Computed properties of WMoRh3Al7 (P312)

This crystal was built from WMoPt3Al7 (P312; itself made from WAl5 by substitution) by replacing Pt by Rh.

Method
We optimised the atoms and lattice with plane-wave PBE in Quantum ESPRESSO, keeping the symmetry. For comparison we relaxed it with the machine-learned potential MACE-MPA-0.

Computing times, on virtual CPUs of a shared server
Method | k-points | Work | Runs | Total CPU time
PBE (Quantum ESPRESSO) | 8×8×4 | 5 cells of 12 atoms, relaxed | 25 | 10 h
MACE-MPA-0 | n/a | 5 cells of 12 atoms, relaxed, some with phonons and elastic constants | 128 | 1.6 min
This crystal was computed as one of a series. A total includes any relaxation, mostly from another method's geometry, and further runs for band edges, spin states, other properties or references, whose cells and meshes can differ.

Structure
data_WMoRh3Al7
_symmetry_space_group_name_H-M 'P312'
_symmetry_Int_Tables_number 149
_cell_length_a 4.949
_cell_length_b 4.949
_cell_length_c 8.444
_cell_angle_alpha 90
_cell_angle_beta 90
_cell_angle_gamma 120
loop_
_atom_site_label
_atom_site_fract_x
_atom_site_fract_y
_atom_site_fract_z
Al1 0 0 0
Al2 0.0036 0.3415 0.258
Mo1 0.3333 0.6667 0
W1 0.6667 0.3333 0.5
Rh1 0 0 0.5
Rh2 0.3333 0.6667 0.5
Rh3 0.6667 0.3333 0

Properties
Method | Formation energy (eV/atom) | Volume per atom (Å³) | Bulk modulus (GPa)
PBE | −0.370 | 14.92 | n/a
MACE-MPA-0 | −0.421 | 14.69 | 159

It has no band gap in PBE.

Stability
At 0 K, MACE-MPA-0 finds no imaginary vibration in a supercell of 48 atoms.